Relaxed structures: Hf2Zr2CN3

In Hf2Zr2CN3, one N atom in 12 (next to 3 Hf and 3 Zr) was replaced by O, S or Se. All runs used one cell of 32 atoms, in which the atoms and the lattice relaxed.

Hf2Zr2CN3 (R3m), relaxed in PBE (VASP):
{"group": "R3m", "cell": {"a": 3.251, "c": 31.839}, "sites": [["C", "3a", 0, 0, 0.0015], ["Hf", "3a", 0, 0, 0.1256], ["Hf", "3a", 0, 0, 0.3747], ["N", "3a", 0, 0, 0.2488], ["N", "3a", 0, 0, 0.498], ["N", "3a", 0, 0, 0.7517], ["Zr", "3a", 0, 0, 0.6256], ["Zr", "3a", 0, 0, 0.8742]]}

O substituting for N (next to 3 Hf and 3 Zr) in Hf2Zr2CN3 (R3m), 1 in 12, relaxed in PBE (VASP):
{"group": "R3m", "cell": {"a": 6.508, "c": 31.83}, "sites": [["C", "3a", 0, 0, 0.5015], ["C", "9b", 0, 0.5, 0.5015], ["Hf", "3a", 0, 0, 0.6258], ["Hf", "3a", 0, 0, 0.8748], ["Hf", "9b", 0.0004, 0.5002, 0.8747], ["Hf", "9b", 0.1725, 0.3449, 0.9583], ["N", "3a", 0, 0, 0.2511], ["N", "3a", 0, 0, 0.7498], ["N", "9b", 0.0005, 0.5002, 0.9979], ["N", "9b", 0.0026, 0.5013, 0.7484], ["N", "9b", 0.1679, 0.3358, 0.5855], ["O", "3a", 0, 0, 0.9969], ["Zr", "3a", 0, 0, 0.1255], ["Zr", "3a", 0, 0, 0.3742], ["Zr", "9b", 0.0129, 0.5065, 0.3749], ["Zr", "9b", 0.1669, 0.3338, 0.459]]}

S substituting for N (next to 3 Hf and 3 Zr) in Hf2Zr2CN3 (R3m), 1 in 12, relaxed in PBE (VASP):
{"group": "R3m", "cell": {"a": 6.562, "c": 32.159}, "sites": [["C", "3a", 0, 0, 0.5014], ["C", "9b", 0.0002, 0.5001, 0.5014], ["Hf", "3a", 0, 0, 0.6255], ["Hf", "3a", 0, 0, 0.8747], ["Hf", "9b", 0.1667, 0.3333, 0.2075], ["Hf", "9b", 0.1783, 0.3565, 0.9559], ["N", "3a", 0, 0, 0.2479], ["N", "3a", 0, 0, 0.7534], ["N", "9b", 0.001, 0.5005, 0.9976], ["N", "9b", 0.0018, 0.5009, 0.251], ["N", "9b", 0.1673, 0.3347, 0.0826], ["S", "3a", 0, 0, 0.9993], ["Zr", "3a", 0, 0, 0.1254], ["Zr", "3a", 0, 0, 0.3746], ["Zr", "9b", 0.026, 0.513, 0.3771], ["Zr", "9b", 0.167, 0.334, 0.4595]]}

Se substituting for N (next to 3 Hf and 3 Zr) in Hf2Zr2CN3 (R3m), 1 in 12, relaxed in PBE (VASP):
{"group": "R3m", "cell": {"a": 6.586, "c": 32.309}, "sites": [["C", "3a", 0, 0, 0.0014], ["C", "9b", 0.0004, 0.5002, 0.0014], ["Hf", "3a", 0, 0, 0.1257], ["Hf", "3a", 0, 0, 0.3748], ["Hf", "9b", 0.0002, 0.5001, 0.374], ["Hf", "9b", 0.1815, 0.363, 0.4546], ["N", "3a", 0, 0, 0.2553], ["N", "3a", 0, 0, 0.7462], ["N", "9b", 0.0004, 0.5002, 0.4975], ["N", "9b", 0.0019, 0.501, 0.7507], ["N", "9b", 0.1675, 0.3349, 0.5828], ["Se", "3a", 0, 0, 0.4996], ["Zr", "3a", 0, 0, 0.6253], ["Zr", "3a", 0, 0, 0.8744], ["Zr", "9b", 0.0332, 0.5166, 0.8785], ["Zr", "9b", 0.1671, 0.3342, 0.9597]]}
